Relaxed structures: HfPtSi

Hydrostatic pressure was applied to HfPtSi. The atoms and the lattice relaxed at each pressure.

HfPtSi (F-43m), relaxed in SCAN+rVV10 (VASP):
{"group": "F-43m", "cell": {"a": 6.007}, "sites": [["Hf", "4a", 0, 0, 0], ["Pt", "4c", 0.25, 0.25, 0.25], ["Si", "4b", 0, 0, 0.5]]}

HfPtSi (F-43m), at 2.5 GPa, relaxed in r2SCAN (VASP):
{"group": "F-43m", "cell": {"a": 6.035}, "sites": [["Hf", "4a", 0, 0, 0], ["Pt", "4c", 0.25, 0.25, 0.25], ["Si", "4b", 0, 0, 0.5]]}

HfPtSi (F-43m), at 2.5 GPa, relaxed in PBEsol (VASP):
{"group": "F-43m", "cell": {"a": 6.009}, "sites": [["Hf", "4a", 0, 0, 0], ["Pt", "4c", 0.25, 0.25, 0.25], ["Si", "4b", 0, 0, 0.5]]}

HfPtSi (F-43m), at 2.5 GPa, relaxed in SCAN+rVV10 (VASP):
{"group": "F-43m", "cell": {"a": 5.981}, "sites": [["Hf", "4a", 0, 0, 0], ["Pt", "4c", 0.25, 0.25, 0.25], ["Si", "4b", 0, 0, 0.5]]}

HfPtSi (F-43m), at 5 GPa, relaxed in r2SCAN (VASP):
{"group": "F-43m", "cell": {"a": 6.009}, "sites": [["Hf", "4a", 0, 0, 0], ["Pt", "4c", 0.25, 0.25, 0.25], ["Si", "4b", 0, 0, 0.5]]}

HfPtSi (F-43m), at 5 GPa, relaxed in PBEsol (VASP):
{"group": "F-43m", "cell": {"a": 5.983}, "sites": [["Hf", "4a", 0, 0, 0], ["Pt", "4c", 0.25, 0.25, 0.25], ["Si", "4b", 0, 0, 0.5]]}

HfPtSi (F-43m), at 5 GPa, relaxed in SCAN+rVV10 (VASP):
{"group": "F-43m", "cell": {"a": 5.957}, "sites": [["Hf", "4a", 0, 0, 0], ["Pt", "4c", 0.25, 0.25, 0.25], ["Si", "4b", 0, 0, 0.5]]}

HfPtSi (F-43m), at 7.5 GPa, relaxed in r2SCAN (VASP):
{"group": "F-43m", "cell": {"a": 5.984}, "sites": [["Hf", "4a", 0, 0, 0], ["Pt", "4c", 0.25, 0.25, 0.25], ["Si", "4b", 0, 0, 0.5]]}

HfPtSi (F-43m), at 7.5 GPa, relaxed in PBEsol (VASP):
{"group": "F-43m", "cell": {"a": 5.958}, "sites": [["Hf", "4a", 0, 0, 0], ["Pt", "4c", 0.25, 0.25, 0.25], ["Si", "4b", 0, 0, 0.5]]}

HfPtSi (F-43m), at 7.5 GPa, relaxed in SCAN+rVV10 (VASP):
{"group": "F-43m", "cell": {"a": 5.934}, "sites": [["Hf", "4a", 0, 0, 0], ["Pt", "4c", 0.25, 0.25, 0.25], ["Si", "4b", 0, 0, 0.5]]}

HfPtSi (F-43m), at 10 GPa, relaxed in r2SCAN (VASP):
{"group": "F-43m", "cell": {"a": 5.961}, "sites": [["Hf", "4a", 0, 0, 0], ["Pt", "4c", 0.25, 0.25, 0.25], ["Si", "4b", 0, 0, 0.5]]}

HfPtSi (F-43m), at 10 GPa, relaxed in PBEsol (VASP):
{"group": "F-43m", "cell": {"a": 5.935}, "sites": [["Hf", "4a", 0, 0, 0], ["Pt", "4c", 0.25, 0.25, 0.25], ["Si", "4b", 0, 0, 0.5]]}

HfPtSi (F-43m), at 10 GPa, relaxed in SCAN+rVV10 (VASP):
{"group": "F-43m", "cell": {"a": 5.913}, "sites": [["Hf", "4a", 0, 0, 0], ["Pt", "4c", 0.25, 0.25, 0.25], ["Si", "4b", 0, 0, 0.5]]}
